Relaxed structures: In2Ga3AlAs6

One point defect at a time was put into In2Ga3AlAs6: As vacancy (next to 2 Ga and 2 In); In vacancy. The perfect cell has 24 atoms. Its lattice was held, and the atoms relaxed.

In2Ga3AlAs6 (started in P2), relaxed in PBEsol (GPAW) (doubtful: it relaxed to a cell whose proportions differ from the given one's by over 8%):
{"group": "C222", "cell": {"a": 5.811, "b": 17.423, "c": 5.83}, "sites": [["Al", "2d", 0, 0, 0.5], ["As", "4k", 0.25, 0.25, 0.2271], ["As", "8l", 0.2404, 0.0793, 0.7559], ["Ga", "2b", 0, 0.5, 0], ["Ga", "4g", 0, 0.1638, 0], ["In", "4h", 0, 0.3338, 0.5]]}

A neutral As vacancy (next to 2 Ga and 2 In) in In2Ga3AlAs6 (P2), 24-atom cell, spin-polarized, relaxed in r2SCAN (VASP):
23
Lattice="5.808 0 5.8332 -5.808 0 5.8332 2.904 -8.7117 0" pbc="T T T"
As 1.487 -7.265 1.43
As 1.417 -1.447 1.43
Al 0 0 2.825
In 0.347 -5.484 3.144
In 2.557 -3.228 3.144
As 4.359 -7.377 4.328
As -1.423 -7.239 4.315
As 4.327 -1.472 4.315
As -1.455 -1.335 4.328
Ga -0.071 -8.704 5.804
Ga -2.877 -5.904 5.785
Ga 5.781 -2.808 5.785
Ga 2.975 -0.008 5.804
Ga 3.166 -6.053 5.966
Ga -0.263 -2.659 5.966
As 1.505 -7.342 7.212
As 4.43 -4.368 7.162
As -1.526 -4.344 7.162
As 1.399 -1.37 7.212
In 0.034 -5.76 8.706
In 2.87 -2.952 8.706
Al 0 0 8.751
As 1.452 -4.356 10.364

A neutral As vacancy (next to 2 Ga and 2 In) in In2Ga3AlAs6 (P2), 24-atom cell, spin-polarized, relaxed in PBEsol (GPAW) (doubtful: it relaxed to a cell whose proportions differ from the given one's by over 8%):
23
Lattice="5.8107 0.0002 5.83 -5.8107 -0.0002 5.83 2.9051 -8.7116 0" pbc="T T T"
As 1.469 -7.251 1.444
As 1.436 -1.461 1.444
Al 0 0 2.812
In 0.353 -5.476 3.167
In 2.552 -3.236 3.167
As 4.364 -7.372 4.309
As -1.411 -7.235 4.304
As 4.316 -1.476 4.304
As -1.459 -1.34 4.309
Ga -0.062 -8.708 5.803
Ga -2.88 -5.909 5.787
Ga 5.785 -2.802 5.787
Ga 2.967 -0.004 5.803
Ga 3.156 -6.022 5.936
Ga -0.251 -2.689 5.936
As 1.504 -7.33 7.204
As 4.45 -4.368 7.184
As -1.545 -4.343 7.184
As 1.401 -1.382 7.204
In 0.035 -5.758 8.697
In 2.87 -2.954 8.697
Al 0 0 8.738
As 1.453 -4.356 10.351

A neutral In vacancy in In2Ga3AlAs6 (P2), 24-atom cell, relaxed in r2SCAN (VASP):
23
Lattice="5.808 0 5.8332 -5.808 0 5.8332 2.904 -8.7117 0" pbc="T T T"
As 1.515 -7.37 1.431
As 1.443 -1.4 1.419
Al 2.977 -8.682 2.94
In -0.004 -5.811 2.908
In 3.001 -2.97 2.876
As -1.517 -7.354 4.391
As 4.381 -7.204 4.382
As -1.393 -1.369 4.431
As 4.419 -1.385 4.414
As 1.464 -4.338 4.492
Ga 5.785 -8.686 5.801
Ga -2.898 -5.91 5.836
Ga 2.898 -5.825 5.84
Ga 5.843 -2.887 5.811
Ga 0.02 -8.659 5.865
Ga -0.028 -2.907 5.852
As -1.342 -4.533 7.187
As 4.338 -4.315 7.164
As 1.336 -1.353 7.237
As 1.39 -7.16 7.305
Al 2.818 -8.644 8.725
In 2.821 -2.903 8.783
As 1.389 -4.484 10.323

A neutral In vacancy in In2Ga3AlAs6 (P2), 24-atom cell, relaxed in PBEsol (GPAW) (doubtful: it relaxed to a cell whose proportions differ from the given one's by over 8%):
23
Lattice="5.8107 0.0002 5.83 -5.8107 -0.0002 5.83 2.9051 -8.7116 0" pbc="T T T"
As 1.532 -7.358 1.426
As 1.456 -1.43 1.415
Al 2.995 -8.69 2.943
In -0.001 -5.815 2.902
In 3.036 -2.991 2.858
As 4.445 -7.144 4.318
As -1.525 -7.336 4.392
As -1.399 -1.377 4.44
As 4.416 -1.387 4.412
As 1.477 -4.337 4.474
Ga 5.782 -8.666 5.786
Ga 2.893 -5.859 5.834
Ga -2.894 -5.835 5.834
Ga 5.849 -2.915 5.788
Ga 0.017 -8.648 5.873
Ga -0.032 -2.926 5.873
As 4.321 -4.315 7.177
As 1.334 -1.336 7.235
As -1.239 -4.612 7.275
As 1.314 -7.095 7.354
Al 2.797 -8.619 8.716
In 2.795 -2.899 8.797
As 1.302 -4.556 10.225
